Relaxed structures: Ti2Si3C5

In Ti2Si3C5, every Ti atom was replaced by Zr or Hf. Each began in the structure of Ti2Si3C5, and the atoms and the lattice relaxed within its symmetry.

Zr2Si3C5 (Imm2), relaxed in r2SCAN (our DFT code):
{"group": "Imm2", "cell": {"a": 3.275, "b": 18.875, "c": 3.785}, "sites": [["C", "2a", 0, 0, 0.9856], ["C", "4d", 0, 0.1868, 0.1028], ["C", "4d", 0, 0.4176, 0.9871], ["Si", "2b", 0, 0.5, 0.2408], ["Si", "4d", 0, 0.0867, 0.243], ["Zr", "4d", 0, 0.3072, 0.1788]]}

Hf2Si3C5 (Imm2), relaxed in r2SCAN (our DFT code):
{"group": "Imm2", "cell": {"a": 3.262, "b": 18.793, "c": 3.75}, "sites": [["C", "2b", 0, 0.5, 0.0114], ["C", "4d", 0, 0.0834, 0.0079], ["C", "4d", 0, 0.3126, 0.9045], ["Hf", "4d", 0, 0.1934, 0.8219], ["Si", "2a", 0, 0, 0.758], ["Si", "4d", 0, 0.4127, 0.756]]}

Zr2Si3C5 (Imm2), held on the lattice of Ti2Si3C5, relaxed in PBEsol (VASP):
{"group": "Imm2", "cell": {"a": 3.145, "b": 16.305, "c": 4.412}, "sites": [["C", "2b", 0, 0.5, 0.9805], ["C", "4d", 0, 0.0845, 0.974], ["C", "4d", 0, 0.3133, 0.0507], ["Si", "2a", 0, 0, 0.2483], ["Si", "4d", 0, 0.4119, 0.2484], ["Zr", "4d", 0, 0.1934, 0.2375]]}

Zr2Si3C5 (Imm2), held on the lattice of Ti2Si3C5, relaxed in r2SCAN (our DFT code):
{"group": "Imm2", "cell": {"a": 3.152, "b": 16.325, "c": 4.429}, "sites": [["C", "2b", 0, 0.5, 0.0205], ["C", "4d", 0, 0.0845, 0.027], ["C", "4d", 0, 0.3133, 0.9478], ["Si", "2a", 0, 0, 0.7547], ["Si", "4d", 0, 0.4119, 0.7525], ["Zr", "4d", 0, 0.193, 0.7602]]}
